Ta2NbMoTe8 (Imm2)

The starting structure is a calculated one, made by putting other elements into a structure from the Materials Project or the Crystallography Open Database and relaxing it with the learned potential PET-OMat.

r2SCAN+rVV10: meta-GGA DFT (our DFT code), gave the structure
rVV10: plane-wave DFT (our DFT code), relaxed for itself

Computing times, on virtual CPUs of a shared Intel Xeon server
Method | k-points | One run
r2SCAN+rVV10 (our DFT code) | 9×9×9 | 2.6 min on 8 CPUs
r2SCAN+rVV10 (VASP) | 9×9×9 | not given
rVV10 (our DFT code) | 9×9×9 | 2.9 min on 4 CPUs
r2SCAN (our DFT code) | 9×9×9 | 5.8 min on 2 CPUs
One run is the wall time to compute the 12-atom cell from scratch, at fixed geometry with those k-points, plus any analysis of its bands, orbitals and charges, which differs between methods.

The density of states is a broadened average over interpolated bands, and can be 20% or more from the value at the Fermi level itself.

The crystal is orthorhombic (Imm2). Its primitive cell in extended XYZ format, in Å:
12
Lattice="-3.6674 0 0 0 0 -6.3502 1.8337 -13.6695 -3.1751" pbc="T T T"
Nb 0 0 -0.066
Mo -1.834 0 -3.121
Te -1.834 -11.94 -7.389
Te 0 -1.729 -4.214
Te -1.834 -8.644 -5.292
Te 0 -5.026 -2.117
Te -1.834 -5.016 -5.286
Te 0 -8.653 -2.11
Te -1.834 -1.823 -1.086
Te 0 -11.847 -4.261
Ta -1.834 -6.84 -3.172
Ta 0 -6.83 -6.348

Formation energy (eV/atom): r2SCAN+rVV10 gives −0.399, rVV10 gives −0.254
Density of states within 0.4 eV of E_F (states/eV per atom): r2SCAN+rVV10 gives 0.61, rVV10 gives 0.69

At 0 K, rVV10 finds it unstable, with imaginary vibration at the zone centre (down to 52i cm⁻¹).